TlIn2N3O6 (C2)

TlIn2N3O6 was built from TlNO2 (P3121) by replacing 66.7% of the Tl by In in an ordered pattern.

r2SCAN: meta-GGA DFT (VASP), gave the structure
HSE06: hybrid DFT (VASP), at the r2SCAN geometry
PBEsol: plane-wave DFT (VASP), relaxed for itself

Computing times, on virtual CPUs of a shared Intel Xeon server
Method | k-points | One run
r2SCAN (VASP) | 5×5×3 | 5 min on 1 CPU
PBEsol (VASP) | 5×5×3 | 2.6 min on 1 CPU
rSCAN (VASP) | 5×5×3 | 4 min on 2 CPUs
DD-RSH-CAM (VASP) | 3×3×2 | 3 min on 16 CPUs
HSE06 (VASP) | 3×3×2 | 4.8 min on 16 CPUs
One run is the wall time to compute the 12-atom cell from scratch, at fixed geometry with those k-points, plus any analysis of its bands, orbitals and charges, which differs between methods. One run of DD-RSH-CAM (VASP) leaves out the run for its permittivity. Semilocal runs correct the energies, forces and stresses of HSE06 (VASP) for a coarse k-mesh, and a single run's time leaves them out.

A machine-learned potential finds that this structure, once disturbed, distorts and gains at least 12 meV per atom. Spin-orbit coupling is left out of the properties listed below, though the crystal holds Tl. The HSE06 k-mesh is coarse, which can put its gap about 0.05 eV off.

data_TlIn2N3O6
_symmetry_space_group_name_H-M 'C2'
_symmetry_Int_Tables_number 5
_cell_length_a 9.487
_cell_length_b 5.564
_cell_length_c 7.218
_cell_angle_alpha 90
_cell_angle_beta 90.53
_cell_angle_gamma 90
loop_
_atom_site_label
_atom_site_fract_x
_atom_site_fract_y
_atom_site_fract_z
N1 0.1554 0.1391 0.8387
N2 0 0.6985 0.5
O1 0.4271 0.0738 0.3872
O2 0.2463 0.1071 0.7119
O3 0.3124 0.7997 0.0459
In1 0.1533 0.1723 0.3439
Tl1 0 0.7175 0

Property | r2SCAN | HSE06 | PBEsol
Band gap (eV) | 1.23 | 2.18 | 0.75
Formation energy (eV/atom) | −0.371 | n/a | −0.410
Volume per atom (Å³) | 15.87 | n/a | 15.25
Harmonic-mean electron mass (m_e) | 0.952 | 0.944 | 0.766
Harmonic-mean hole mass (m_e) | n/a | n/a | 0.91

In r2SCAN the gap is indirect; the valence edge is mainly O p and In s; the conduction edge is mainly N p and O p. The machine-learned potential MACE-MPA-0 disagrees on the volume per atom, giving 17.73 Å³.

At 0 K, r2SCAN finds a vibration that is very soft or unstable.